Relaxed structures: MgZn3O4

In MgZn3O4, one Zn atom in 12 (site 2 of 2) was replaced by Al, Fe or Ga. All runs used one cell of 32 atoms, in which the atoms and the lattice relaxed.

Al substituting for Zn (site 2 of 2) in MgZn3O4 (Amm2), 1 in 12, relaxed in PBE (VASP):
{"group": "Imm2", "cell": {"a": 7.959, "b": 13.156, "c": 7.867}, "sites": [["Al", "2a", 0, 0, 0.3245], ["Mg", "2a", 0, 0, 0.6833], ["Mg", "2b", 0, 0.5, 0.6789], ["Mg", "4d", 0, 0.2499, 0.6821], ["O", "4c", 0.1686, 0, 0.4827], ["O", "4c", 0.1818, 0.5, 0.5031], ["O", "4d", 0, 0.1134, 0.1974], ["O", "4d", 0, 0.1246, 0.819], ["O", "4d", 0, 0.3745, 0.18], ["O", "4d", 0, 0.3757, 0.8148], ["O", "8e", 0.1819, 0.25, 0.5049], ["Zn", "2b", 0, 0.5, 0.3185], ["Zn", "4d", 0, 0.2499, 0.3195], ["Zn", "8e", 0.1804, 0.3744, 0.9952], ["Zn", "8e", 0.1816, 0.1246, 0.9994]]}

Fe substituting for Zn (site 2 of 2) in MgZn3O4 (Amm2), 1 in 12, spin-polarized, relaxed in PBE (VASP):
{"group": "Imm2", "cell": {"a": 7.917, "b": 13.195, "c": 7.916}, "sites": [["Fe", "2a", 0, 0, 0.3086], ["Mg", "2a", 0, 0, 0.6821], ["Mg", "2b", 0, 0.5, 0.6807], ["Mg", "4d", 0, 0.2499, 0.6818], ["O", "4c", 0.1786, 0, 0.504], ["O", "4c", 0.1819, 0.5, 0.503], ["O", "4d", 0, 0.1252, 0.8172], ["O", "4d", 0, 0.1256, 0.185], ["O", "4d", 0, 0.3752, 0.1824], ["O", "4d", 0, 0.3752, 0.8156], ["O", "8e", 0.1817, 0.2496, 0.504], ["Zn", "2b", 0, 0.5, 0.3185], ["Zn", "4d", 0, 0.2517, 0.3204], ["Zn", "8e", 0.1813, 0.376, 0.9972], ["Zn", "8e", 0.1819, 0.1254, 0.9967]]}

Ga substituting for Zn (site 2 of 2) in MgZn3O4 (Amm2), 1 in 12, relaxed in PBE (VASP):
{"group": "Imm2", "cell": {"a": 7.964, "b": 13.196, "c": 7.909}, "sites": [["Ga", "2a", 0, 0, 0.3217], ["Mg", "2a", 0, 0, 0.6845], ["Mg", "2b", 0, 0.5, 0.6798], ["Mg", "4d", 0, 0.2502, 0.6817], ["O", "4c", 0.1743, 0, 0.4924], ["O", "4c", 0.1817, 0.5, 0.5035], ["O", "4d", 0, 0.1191, 0.1904], ["O", "4d", 0, 0.125, 0.8178], ["O", "4d", 0, 0.3749, 0.1811], ["O", "4d", 0, 0.3755, 0.8152], ["O", "8e", 0.1815, 0.25, 0.5045], ["Zn", "2b", 0, 0.5, 0.3191], ["Zn", "4d", 0, 0.2512, 0.3204], ["Zn", "8e", 0.1794, 0.3736, 0.9965], ["Zn", "8e", 0.1825, 0.1248, 0.9965]]}
